Relaxed structures: MnHgSSe

Hydrostatic pressure was applied to MnHgSSe. The atoms and the lattice relaxed at each pressure.

MnHgSSe (P3m1), at 0.5 GPa, spin-polarized, relaxed in PBEsol (VASP):
{"group": "P3m1", "cell": {"a": 4.133, "c": 6.689}, "sites": [["Hg", "1b", "1/3", "2/3", 0.4956], ["Mn", "1a", 0, 0, 0.0093], ["S", "1a", 0, 0, 0.3594], ["Se", "1b", "1/3", "2/3", 0.8897]]}

MnHgSSe (P3m1), at 1 GPa, spin-polarized, relaxed in PBEsol (VASP):
{"group": "P3m1", "cell": {"a": 4.121, "c": 6.674}, "sites": [["Hg", "1b", "1/3", "2/3", 0.4958], ["Mn", "1a", 0, 0, 0.0093], ["S", "1a", 0, 0, 0.3592], ["Se", "1b", "1/3", "2/3", 0.8897]]}

MnHgSSe (P3m1), at 2 GPa, spin-polarized, relaxed in PBEsol (VASP):
{"group": "P3m1", "cell": {"a": 4.097, "c": 6.646}, "sites": [["Hg", "1b", "1/3", "2/3", 0.4964], ["Mn", "1a", 0, 0, 0.0092], ["S", "1a", 0, 0, 0.3588], ["Se", "1b", "1/3", "2/3", 0.8897]]}
